Relaxed structures: LiAg3ZrSe4

In LiAg3ZrSe4, every Zr atom was replaced by Ti or Hf. Each began in the structure of LiAg3ZrSe4, and the atoms and the lattice relaxed within its symmetry.

LiAg3ZrSe4 (P-43m), relaxed in LDA+U (our DFT code):
{"group": "P-43m", "cell": {"a": 6.007}, "sites": [["Ag", "3c", 0, 0.5, 0.5], ["Li", "1a", 0, 0, 0], ["Se", "4e", 0.2541, 0.2541, 0.2541], ["Zr", "1b", 0.5, 0.5, 0.5]]}

LiAg3ZrSe4 (P-43m), relaxed in r2SCAN+SOC (our DFT code):
{"group": "P-43m", "cell": {"a": 6.19}, "sites": [["Ag", "3c", 0, 0.5, 0.5], ["Li", "1a", 0, 0, 0], ["Se", "4e", 0.2589, 0.2589, 0.2589], ["Zr", "1b", 0.5, 0.5, 0.5]]}

LiAg3TiSe4 (P-43m), relaxed in PBEsol (VASP):
{"group": "P-43m", "cell": {"a": 6.035}, "sites": [["Ag", "3c", 0, 0.5, 0.5], ["Li", "1a", 0, 0, 0], ["Se", "4e", 0.2637, 0.2637, 0.2637], ["Ti", "1b", 0.5, 0.5, 0.5]]}

LiAg3TiSe4 (P-43m), relaxed in LDA+U (our DFT code):
{"group": "P-43m", "cell": {"a": 5.961}, "sites": [["Ag", "3c", 0, 0.5, 0.5], ["Li", "1a", 0, 0, 0], ["Se", "4e", 0.2616, 0.2616, 0.2616], ["Ti", "1b", 0.5, 0.5, 0.5]]}

LiAg3TiSe4 (P-43m), relaxed in TM (VASP):
{"group": "P-43m", "cell": {"a": 6.034}, "sites": [["Ag", "3c", 0, 0.5, 0.5], ["Li", "1a", 0, 0, 0], ["Se", "4e", 0.2615, 0.2615, 0.2615], ["Ti", "1b", 0.5, 0.5, 0.5]]}

LiAg3TiSe4 (P-43m), relaxed in HSE06 (VASP):
{"group": "P-43m", "cell": {"a": 6.173}, "sites": [["Ag", "3c", 0, 0.5, 0.5], ["Li", "1a", 0, 0, 0], ["Se", "4e", 0.2703, 0.2703, 0.2703], ["Ti", "1b", 0.5, 0.5, 0.5]]}

LiAg3HfSe4 (P-43m), relaxed in PBEsol (VASP):
{"group": "P-43m", "cell": {"a": 6.096}, "sites": [["Ag", "3c", 0, 0.5, 0.5], ["Hf", "1b", 0.5, 0.5, 0.5], ["Li", "1a", 0, 0, 0], ["Se", "4e", 0.2581, 0.2581, 0.2581]]}

LiAg3HfSe4 (P-43m), relaxed in LDA+U (our DFT code):
{"group": "P-43m", "cell": {"a": 6.005}, "sites": [["Ag", "3c", 0, 0.5, 0.5], ["Hf", "1b", 0.5, 0.5, 0.5], ["Li", "1a", 0, 0, 0], ["Se", "4e", 0.2558, 0.2558, 0.2558]]}

LiAg3HfSe4 (P-43m), relaxed in TM (VASP):
{"group": "P-43m", "cell": {"a": 6.094}, "sites": [["Ag", "3c", 0, 0.5, 0.5], ["Hf", "1b", 0.5, 0.5, 0.5], ["Li", "1a", 0, 0, 0], ["Se", "4e", 0.2564, 0.2564, 0.2564]]}

LiAg3HfSe4 (P-43m), relaxed in r2SCAN+SOC (our DFT code):
{"group": "P-43m", "cell": {"a": 6.19}, "sites": [["Ag", "3c", 0, 0.5, 0.5], ["Hf", "1b", 0.5, 0.5, 0.5], ["Li", "1a", 0, 0, 0], ["Se", "4e", 0.2609, 0.2609, 0.2609]]}

LiAg3HfSe4 (P-43m), relaxed in HSE06 (VASP):
{"group": "P-43m", "cell": {"a": 6.228}, "sites": [["Ag", "3c", 0, 0.5, 0.5], ["Hf", "1b", 0.5, 0.5, 0.5], ["Li", "1a", 0, 0, 0], ["Se", "4e", 0.2636, 0.2636, 0.2636]]}
